Relaxed structures: MoSeTe

One point defect at a time was put into a sheet of MoSeTe: Te-on-Se antisite; Se-on-Mo antisite. The perfect cell has 36 atoms. Its lattice was held, and the atoms relaxed.

A neutral Te-on-Se antisite in a sheet of MoSeTe, 36-atom cell, relaxed in PBE (Quantum ESPRESSO):
36
Lattice="5.9588 10.3209 0 -11.9176 0 0 0 0 16.4901" pbc="T T F"
Te -3.968 0 6.485
Te -6.953 1.719 6.492
Te -0.992 1.719 6.492
Te -3.973 3.44 6.474
Te 1.986 3.439 6.492
Te -6.954 5.157 6.485
Te -0.995 5.164 6.485
Te -3.973 6.882 6.492
Te 1.986 6.881 6.474
Te -0.994 8.602 6.492
Te 4.967 8.601 6.492
Te -9.931 0 6.588
Mo -7.892 0 8.396
Mo -1.99 0 8.368
Mo -4.96 1.727 8.357
Mo 0.966 1.767 8.396
Mo -7.943 3.444 8.368
Mo -1.995 3.442 8.357
Mo -4.963 5.152 8.357
Mo 0.996 5.169 8.357
Mo -1.984 6.877 8.368
Mo 3.964 6.879 8.357
Mo -4.992 8.554 8.396
Mo 0.999 8.594 8.357
Se -3.978 0 9.97
Se -6.922 1.744 9.988
Se -1.029 1.734 9.988
Se -3.973 3.44 9.973
Se 1.992 3.478 9.988
Se -6.949 5.165 9.97
Se -0.99 5.156 9.97
Se -3.967 6.843 9.988
Se 1.986 6.881 9.973
Se -0.963 8.577 9.988
Se 4.93 8.587 9.988
Te -9.931 0 10.238

A neutral Se-on-Mo antisite in a sheet of MoSeTe, 36-atom cell, spin-polarized, relaxed in PBE (Quantum ESPRESSO):
36
Lattice="5.9588 10.3209 0 -11.9176 0 0 0 0 16.4901" pbc="T T F"
Te -3.964 0.009 6.427
Te -3.964 3.431 6.427
Te -6.964 5.158 6.427
Te -3.969 6.893 6.427
Te 1.99 6.869 6.427
Te -1.005 8.604 6.427
Te -9.938 0.012 6.498
Te -6.978 1.72 6.478
Te -0.98 1.72 6.498
Te 1.979 3.429 6.498
Te -0.98 5.138 6.478
Te 4.979 8.623 6.478
Mo -4.961 1.72 8.317
Mo -4.966 5.16 8.318
Mo -1.989 6.885 8.317
Mo 3.97 6.876 8.317
Mo 0.993 8.601 8.318
Mo -7.891 3.485 8.356
Mo -2.052 3.465 8.356
Mo 1.005 5.229 8.356
Mo -4.954 8.532 8.356
Mo -1.932 10.276 8.356
Mo 3.907 10.297 8.356
Se 0.993 1.72 9.275
Se -6.935 1.72 9.937
Se -1.002 5.175 9.937
Se 4.957 8.586 9.937
Se -4.027 3.448 9.955
Se -6.918 5.204 9.955
Se -3.952 6.83 9.955
Se 2.007 6.932 9.955
Se -0.959 8.558 9.955
Se 1.932 10.313 9.955
Se -1.298 1.72 10.122
Se 2.139 3.704 10.122
Se -3.82 10.057 10.122
